Relaxed structures: MgZnF4

Shear strain was applied to MgZnF4 between [010] and [001]. The strain is the decrease of the right angle between them, in hundredths of a radian. Indices refer to the conventional cell of the ordered crystal (Cmmm). On the tetragonal axes of the simpler crystal in which Mg and Zn aren't told apart, [001] is of the type <001> and [010] is of the type <110>. Only the atoms relaxed in the strained cells.

MgZnF4 (Cmmm), +1.5% shear strain between [010] and [001], relaxed in PBE (VASP):
{"group": "C2/m", "cell": {"a": 6.725, "b": 6.702, "c": 3.134, "beta": 90.86}, "sites": [["F", "4g", 0, 0.3082, 0], ["F", "4i", 0.201, 0, 0.5015], ["Mg", "2d", 0, 0.5, 0.5], ["Zn", "2a", 0, 0, 0]]}

MgZnF4 (Cmmm), +3% shear strain between [010] and [001], relaxed in PBE (VASP):
{"group": "C2/m", "cell": {"a": 6.725, "b": 6.702, "c": 3.135, "beta": 91.72}, "sites": [["F", "4g", 0, 0.3082, 0], ["F", "4i", 0.201, 0, 0.5029], ["Mg", "2d", 0, 0.5, 0.5], ["Zn", "2a", 0, 0, 0]]}

MgZnF4 (Cmmm), +4.5% shear strain between [010] and [001], relaxed in PBE (VASP):
{"group": "C2/m", "cell": {"a": 6.726, "b": 6.702, "c": 3.135, "beta": 92.58}, "sites": [["F", "4g", 0, 0.3082, 0], ["F", "4i", 0.2012, 0, 0.5043], ["Mg", "2d", 0, 0.5, 0.5], ["Zn", "2a", 0, 0, 0]]}
